Crystal record: Nb6C3N (R3)

This crystal was derived from Ta6C3N (R3) by replacing Ta by Nb.

How was it computed?
VASP relaxed the cell in r2SCAN, with PBE PAW potentials (C, N, Nb_sv), a 520 eV cutoff, Gaussian smearing of 0.1 eV. That geometry also served for the hybrid HSE06 (VASP). A copy was also relaxed with PBEsol (VASP).

Computing times, on virtual CPUs of a shared AMD EPYC server
Method | k-points | One run
r2SCAN (VASP) | 7×7×7 | not given
r2SCAN (GPAW) | 7×7×7 | 8 min on 8 CPUs
PBEsol (VASP) | 7×7×7 | not given
r2SCAN-L (VASP) | 7×7×7 | not given
MS2 (VASP) | 7×7×7 | not given
HSE06 (VASP) | 6×6×6 | not given
PBEsol+DMFT (w2dynamics) | 8×8×8 | not given
One run is the wall time to compute the 10-atom cell from scratch, at fixed geometry with those k-points, plus any analysis of its bands, orbitals and charges, which differs between methods. HSE06 (VASP) takes its exact exchange from every second k-point along each axis. DMFT's k-points and times are for primitive cells, which can have fewer atoms, and one run covers its bands and all the iterations of its loop.

The formation energy's elemental references include diamond-cubic C. HSE06 tends to make a metal's bands too wide and its moments too large, so a GGA is often nearer to measurement. The density of states is a broadened average over interpolated bands, and can be 20% or more from the value at the Fermi level itself.

What does the calculation predict?
Method | Formation energy (eV/atom) | Volume per atom (Å³) | Density of states at E_F (states/eV per atom)
r2SCAN | −0.800 | 12.85 | 0.51
HSE06 | n/a | n/a | 0.39
PBEsol | −0.772 | 12.58 | 0.53

It has no band gap in r2SCAN, and the states at the Fermi level are mainly Nb d. It has none in HSE06 either. Dynamical mean-field theory (PBEsol+DMFT in w2dynamics; U = 3.1 eV and J = 0.48 eV on Nb d; a static U of 6 eV on N p) describes the paramagnet at 600 K. Such results depend on U and J, and some true Mott insulators stay metals. The paramagnet is a Fermi liquid. It has a mass enhancement of 1.1 and no large unscreened d moment.

What is known of its stability?
At 0 K, the machine-learned potential PET-MAD-S 1.6 finds no imaginary vibration in a supercell of 80 atoms.

Where are the atoms?
The crystal is trigonal (R3). Its primitive cell in JSON:
{"lattice_angstrom": [[2.713, 1.5664, 5.0401], [-2.713, 1.5664, 5.0401], [0.0, -3.1327, 5.0401]], "species": ["C", "C", "C", "N", "Nb", "Nb", "Nb", "Nb", "Nb", "Nb"], "fractional": [[0.9093, 0.9093, 0.9093], [0.5909, 0.5909, 0.5909], [0.0909, 0.0909, 0.0909], [0.4083, 0.4083, 0.4083], [0.3247, 0.6738, 0.0014], [0.6738, 0.0014, 0.3247], [0.0014, 0.3247, 0.6738], [0.5019, 0.175, 0.8227], [0.175, 0.8227, 0.5019], [0.8227, 0.5019, 0.175]]}